Relaxed structures: HfSnSe2Te2

Sheets with different numbers of (100) layers were taken from layered HfSnSe2Te2, stacked as in the bulk. Indices refer to the conventional cell of the ordered crystal (Pm). Each sheet stands free in vacuum, and its atoms and in-plane lattice relaxed.

HfSnSe2Te2 (Pm), relaxed in rev-vdW-DF2 (Quantum ESPRESSO):
{"group": "Pm", "cell": {"a": 6.498, "b": 3.838, "c": 7.05, "beta": 90.15}, "sites": [["Hf", "1b", 0.9724, 0.5, 0.4786], ["Se", "1a", 0.7468, 0, 0.3389], ["Se", "1b", 0.2483, 0.5, 0.2003], ["Sn", "1a", 0.0286, 0, 0.9999], ["Te", "1a", 0.2676, 0, 0.6499], ["Te", "1b", 0.7364, 0.5, 0.8324]]}
